Relaxed structures: PdCu3

The amount of As in PdCu3 was varied, by putting it in place of one Cu atom in cells of 36, 16 and 8 atoms. In each cell the atoms and the lattice relaxed.

PdCu3 (Pm-3m), relaxed in rVV10 (VASP):
{"group": "Pm-3m", "cell": {"a": 3.748}, "sites": [["Cu", "3c", 0, 0.5, 0.5], ["Pd", "1a", 0, 0, 0]]}

PdCu3 (Pm-3m), relaxed in mBEEF (VASP):
{"group": "Pm-3m", "cell": {"a": 3.673}, "sites": [["Cu", "3c", 0, 0.5, 0.5], ["Pd", "1a", 0, 0, 0]]}

PdCu3 (Pm-3m), relaxed in r2SCAN+D3(BJ) (our DFT code):
{"group": "Pm-3m", "cell": {"a": 3.645}, "sites": [["Cu", "3c", 0, 0.5, 0.5], ["Pd", "1a", 0, 0, 0]]}

As substituting for Cu in PdCu3 (Pm-3m), 3.7% As, relaxed in r2SCAN (our DFT code):
36
Lattice="0.0068 -7.3249 3.6668 3.7264 -0.0028 7.3349 -7.4437 3.6663 -0.0061" pbc="T T T"
Cu -5.578 0.004 1.836
Cu -1.914 -0.04 1.825
Cu -3.737 1.826 1.824
Cu 0.012 -1.863 1.855
Cu -1.909 -5.499 3.622
Pd -3.712 -3.655 3.648
Cu -5.526 -1.828 3.627
Pd 0.007 0.032 3.631
Pd 0.008 -7.302 3.707
Pd 0.001 -3.695 3.702
Cu -1.853 -1.827 3.657
Pd -3.718 0.002 3.663
Cu -5.583 1.831 3.669
Cu -1.91 1.831 3.699
As 0.007 -5.494 5.5
Cu -5.517 -3.693 5.494
Cu -1.912 -3.629 5.499
Cu -3.699 -1.823 5.502
Cu -0.004 -1.8 5.478
Cu -5.522 0.043 5.501
Cu -1.859 -0.001 5.49
Cu 1.863 -0.015 5.507
Cu -3.715 1.852 5.524
Pd -3.718 -3.667 7.345
Pd 0.007 -3.686 7.292
Cu -1.855 -1.838 7.339
Cu 1.867 -1.833 7.334
Pd -3.698 0.01 7.338
Pd -0.012 -0.009 7.323
Cu -1.855 1.838 7.323
Cu 1.923 -5.489 7.377
Cu 0.005 -1.851 9.137
Cu 0.001 -5.494 9.167
Cu -1.851 -3.662 9.164
Cu 1.871 -3.651 9.16
Cu -3.704 -1.83 9.161

As substituting for Cu in PdCu3 (Pm-3m), 3.7% As, relaxed in PBEsol (our DFT code):
36
Lattice="0.0067 -7.2891 3.649 3.7082 -0.0048 7.2952 -7.4078 3.6479 -0.0067" pbc="T T T"
Cu 0.01 -1.851 1.844
Cu -5.551 0.005 1.826
Cu -1.904 -0.039 1.816
Cu -3.714 1.817 1.814
Cu -1.899 -5.471 3.607
Pd -3.694 -3.638 3.63
Cu -5.499 -1.82 3.611
Cu -1.843 -1.82 3.639
Pd -3.7 0.001 3.644
Pd 0.006 0.033 3.609
Cu -5.557 1.821 3.648
Pd 0.007 -7.263 3.691
Pd 0.001 -3.679 3.685
Cu -1.901 1.821 3.676
Cu -0.003 -1.796 5.449
As 0.007 -5.468 5.471
Cu -5.491 -3.675 5.466
Cu -1.903 -3.613 5.47
Cu -3.687 -1.815 5.473
Cu -5.496 0.04 5.471
Cu -1.849 -0.003 5.461
Cu 1.854 -0.015 5.477
Cu -3.697 1.841 5.494
Cu 1.913 -5.464 7.336
Pd 0.007 -3.673 7.252
Pd -3.7 -3.65 7.307
Cu -1.845 -1.83 7.298
Cu 1.858 -1.826 7.295
Pd -3.681 0.007 7.299
Pd -0.011 -0.01 7.284
Cu -1.847 1.826 7.284
Cu -0.001 -5.469 9.116
Cu -1.843 -3.646 9.116
Cu 1.862 -3.637 9.113
Cu -3.685 -1.824 9.116
Cu 0.005 -1.844 9.089

As substituting for Cu in PdCu3 (Pm-3m), 3.7% As, relaxed in r2SCAN+D3(BJ) (our DFT code):
36
Lattice="0.0065 -7.2725 3.6402 3.6988 -0.0032 7.2805 -7.3893 3.6399 -0.0059" pbc="T T T"
Cu 0.011 -1.848 1.84
Cu -5.537 0.005 1.822
Cu -1.898 -0.038 1.812
Cu -3.708 1.813 1.811
Cu -1.893 -5.459 3.597
Pd -3.685 -3.629 3.622
Cu -5.488 -1.815 3.602
Cu -1.84 -1.815 3.631
Pd -3.691 0.001 3.636
Pd 0.006 0.029 3.606
Cu -5.542 1.817 3.642
Pd 0.007 -7.251 3.678
Pd 0.001 -3.666 3.673
Cu -1.894 1.817 3.67
Cu -0.004 -1.79 5.439
As 0.007 -5.455 5.459
Cu -5.479 -3.665 5.454
Cu -1.896 -3.605 5.459
Cu -3.674 -1.811 5.462
Cu -5.484 0.04 5.46
Cu -1.845 -0.002 5.45
Cu 1.849 -0.015 5.466
Cu -3.688 1.837 5.482
Pd 0.006 -3.659 7.241
Cu 1.906 -5.45 7.321
Pd -3.691 -3.641 7.291
Cu -1.842 -1.824 7.285
Cu 1.853 -1.82 7.279
Pd -3.672 0.009 7.284
Pd -0.012 -0.009 7.269
Cu -1.841 1.824 7.268
Cu 0.001 -5.456 9.099
Cu -1.838 -3.637 9.097
Cu 1.857 -3.625 9.093
Cu -3.677 -1.817 9.094
Cu 0.004 -1.837 9.071

As substituting for Cu in PdCu3 (Pm-3m), 3.7% As, relaxed in HSE06 (our DFT code):
36
Lattice="0.0076 -7.3757 3.6906 3.7747 0.0057 7.4004 -7.539 3.6944 -0.0024" pbc="T T T"
Cu -1.946 -0.031 1.84
Cu -3.795 1.841 1.842
Cu 0.013 -1.884 1.88
Cu -5.65 0.002 1.857
Pd 0.007 0.063 3.638
Cu -1.939 -5.539 3.657
Pd -3.756 -3.677 3.675
Cu -5.59 -1.838 3.665
Cu -1.871 -1.837 3.684
Pd -3.765 0.006 3.695
Cu -5.659 1.85 3.707
Cu -1.94 1.85 3.726
Pd 0.008 -7.331 3.759
Pd 0.001 -3.745 3.755
As 0.008 -5.529 5.542
Cu -5.582 -3.7 5.537
Cu -1.941 -3.663 5.544
Cu -3.735 -1.828 5.549
Cu -0.004 -1.798 5.513
Cu -1.881 0.01 5.534
Cu -5.584 0.043 5.551
Cu 1.887 -0.006 5.558
Cu -3.763 1.883 5.584
Pd 0.008 -3.727 7.325
Cu 1.955 -5.518 7.427
Pd -3.767 -3.686 7.406
Cu -1.875 -1.849 7.4
Cu 1.892 -1.838 7.397
Pd -3.738 0.021 7.404
Pd -0.018 -0.002 7.387
Cu -1.881 1.867 7.391
Cu 0.003 -5.524 9.241
Cu -1.874 -3.679 9.241
Cu 1.897 -3.671 9.235
Cu 0.007 -1.864 9.207
Cu -3.751 -1.833 9.241

As substituting for Cu in PdCu3 (Pm-3m), 8.33% As, relaxed in r2SCAN (our DFT code):
{"group": "I4/mmm", "cell": {"a": 7.3, "c": 7.576}, "sites": [["As", "2a", 0, 0, 0], ["Cu", "2b", 0, 0, 0.5], ["Cu", "4c", 0, 0.5, 0], ["Cu", "16n", 0, 0.2535, 0.2589], ["Pd", "8h", 0.2441, 0.2441, 0]]}

As substituting for Cu in PdCu3 (Pm-3m), 8.33% As, relaxed in PBEsol (our DFT code):
{"group": "I4/mmm", "cell": {"a": 7.263, "c": 7.529}, "sites": [["As", "2a", 0, 0, 0], ["Cu", "2b", 0, 0, 0.5], ["Cu", "4c", 0, 0.5, 0], ["Cu", "16n", 0, 0.2532, 0.2589], ["Pd", "8h", 0.2436, 0.2436, 0]]}

As substituting for Cu in PdCu3 (Pm-3m), 8.33% As, relaxed in r2SCAN+D3(BJ) (our DFT code):
{"group": "I4/mmm", "cell": {"a": 7.249, "c": 7.516}, "sites": [["As", "2a", 0, 0, 0], ["Cu", "2b", 0, 0, 0.5], ["Cu", "4c", 0, 0.5, 0], ["Cu", "16n", 0, 0.2533, 0.2584], ["Pd", "8h", 0.2444, 0.2444, 0]]}

As substituting for Cu in PdCu3 (Pm-3m), 8.33% As, relaxed in HSE06 (our DFT code):
{"group": "I4/mmm", "cell": {"a": 7.339, "c": 7.691}, "sites": [["As", "2a", 0, 0, 0], ["Cu", "2b", 0, 0, 0.5], ["Cu", "4c", 0, 0.5, 0], ["Cu", "16n", 0, 0.2525, 0.2606], ["Pd", "8h", 0.2405, 0.2405, 0]]}

As substituting for Cu in PdCu3 (Pm-3m), 16.7% As, relaxed in r2SCAN (our DFT code):
{"group": "I4/mmm", "cell": {"a": 5.185, "c": 7.692}, "sites": [["As", "2b", 0, 0, 0.5], ["Cu", "2a", 0, 0, 0], ["Cu", "8f", 0.25, 0.25, 0.25], ["Pd", "4c", 0, 0.5, 0]]}

As substituting for Cu in PdCu3 (Pm-3m), 16.7% As, relaxed in PBEsol (our DFT code):
{"group": "I4/mmm", "cell": {"a": 5.171, "c": 7.6}, "sites": [["As", "2b", 0, 0, 0.5], ["Cu", "2a", 0, 0, 0], ["Cu", "8f", 0.25, 0.25, 0.25], ["Pd", "4c", 0, 0.5, 0]]}

As substituting for Cu in PdCu3 (Pm-3m), 16.7% As, relaxed in rVV10 (VASP):
{"group": "I4/mmm", "cell": {"a": 5.309, "c": 7.831}, "sites": [["As", "2b", 0, 0, 0.5], ["Cu", "2a", 0, 0, 0], ["Cu", "8f", 0.25, 0.25, 0.25], ["Pd", "4c", 0, 0.5, 0]]}

As substituting for Cu in PdCu3 (Pm-3m), 16.7% As, relaxed in mBEEF (VASP):
{"group": "I4/mmm", "cell": {"a": 5.137, "c": 7.671}, "sites": [["As", "2b", 0, 0, 0.5], ["Cu", "2a", 0, 0, 0], ["Cu", "8f", 0.25, 0.25, 0.25], ["Pd", "4c", 0, 0.5, 0]]}

As substituting for Cu in PdCu3 (Pm-3m), 16.7% As, relaxed in r2SCAN+D3(BJ) (our DFT code):
{"group": "I4/mmm", "cell": {"a": 5.152, "c": 7.62}, "sites": [["As", "2b", 0, 0, 0.5], ["Cu", "2a", 0, 0, 0], ["Cu", "8f", 0.25, 0.25, 0.25], ["Pd", "4c", 0, 0.5, 0]]}

As substituting for Cu in PdCu3 (Pm-3m), 16.7% As, relaxed in HSE06 (our DFT code):
{"group": "I4/mmm", "cell": {"a": 5.176, "c": 7.882}, "sites": [["As", "2b", 0, 0, 0.5], ["Cu", "2a", 0, 0, 0], ["Cu", "8f", 0.25, 0.25, 0.25], ["Pd", "4c", 0, 0.5, 0]]}
